Relaxed structures: Sr2RhCoSi2

Biaxial strain was applied to Sr2RhCoSi2 in the (001) plane. Positive strain is tensile. The atoms and the rest of the lattice relaxed, so that the only stress is the imposed one.

Sr2RhCoSi2 (P-4m2), relaxed in PBEsol (VASP):
{"group": "P-4m2", "cell": {"a": 3.965, "c": 8.695}, "sites": [["Co", "1a", 0, 0, 0], ["Rh", "1b", 0.5, 0.5, 0], ["Si", "2g", 0, 0.5, 0.8624], ["Sr", "2g", 0, 0.5, 0.3081]]}

Sr2RhCoSi2 (P-4m2), +1.2% biaxial strain in the (001) plane, relaxed in r2SCAN (VASP):
{"group": "P-4m2", "cell": {"a": 4.033, "c": 8.95}, "sites": [["Co", "1a", 0, 0, 0], ["Rh", "1b", 0.5, 0.5, 0], ["Si", "2g", 0, 0.5, 0.8697], ["Sr", "2g", 0, 0.5, 0.3008]]}

Sr2RhCoSi2 (P-4m2), +1.2% biaxial strain in the (001) plane, relaxed in PBEsol (VASP):
{"group": "P-4m2", "cell": {"a": 4.012, "c": 8.585}, "sites": [["Co", "1a", 0, 0, 0], ["Rh", "1b", 0.5, 0.5, 0], ["Si", "2g", 0, 0.5, 0.8624], ["Sr", "2g", 0, 0.5, 0.3066]]}

Sr2RhCoSi2 (P-4m2), +2.4% biaxial strain in the (001) plane, relaxed in r2SCAN (VASP):
{"group": "P-4m2", "cell": {"a": 4.08, "c": 8.826}, "sites": [["Co", "1a", 0, 0, 0], ["Rh", "1b", 0.5, 0.5, 0], ["Si", "2g", 0, 0.5, 0.8693], ["Sr", "2g", 0, 0.5, 0.3003]]}

Sr2RhCoSi2 (P-4m2), +2.4% biaxial strain in the (001) plane, relaxed in PBEsol (VASP):
{"group": "P-4m2", "cell": {"a": 4.059, "c": 8.37}, "sites": [["Co", "1a", 0, 0, 0], ["Rh", "1b", 0.5, 0.5, 0], ["Si", "2g", 0, 0.5, 0.8601], ["Sr", "2g", 0, 0.5, 0.3083]]}

Sr2RhCoSi2 (P-4m2), +3.6% biaxial strain in the (001) plane, relaxed in r2SCAN (VASP):
{"group": "P-4m2", "cell": {"a": 4.128, "c": 8.685}, "sites": [["Co", "1a", 0, 0, 0], ["Rh", "1b", 0.5, 0.5, 0], ["Si", "2g", 0, 0.5, 0.8685], ["Sr", "2g", 0, 0.5, 0.3001]]}

Sr2RhCoSi2 (P-4m2), +3.6% biaxial strain in the (001) plane, relaxed in PBEsol (VASP):
{"group": "P-4m2", "cell": {"a": 4.107, "c": 8.169}, "sites": [["Co", "1a", 0, 0, 0], ["Rh", "1b", 0.5, 0.5, 0], ["Si", "2g", 0, 0.5, 0.8583], ["Sr", "2g", 0, 0.5, 0.309]]}

Sr2RhCoSi2 (P-4m2), +3.6% biaxial strain in the (001) plane, other dimensions held, relaxed in r2SCAN (VASP):
{"group": "P-4m2", "cell": {"a": 4.128, "c": 9.069}, "sites": [["Co", "1a", 0, 0, 0], ["Rh", "1b", 0.5, 0.5, 0], ["Si", "2g", 0, 0.5, 0.8742], ["Sr", "2g", 0, 0.5, 0.2921]]}

Sr2RhCoSi2 (P-4m2), +3.6% biaxial strain in the (001) plane, other dimensions held, relaxed in PBEsol (VASP):
{"group": "P-4m2", "cell": {"a": 4.107, "c": 8.708}, "sites": [["Co", "1a", 0, 0, 0], ["Rh", "1b", 0.5, 0.5, 0], ["Si", "2g", 0, 0.5, 0.8678], ["Sr", "2g", 0, 0.5, 0.2979]]}
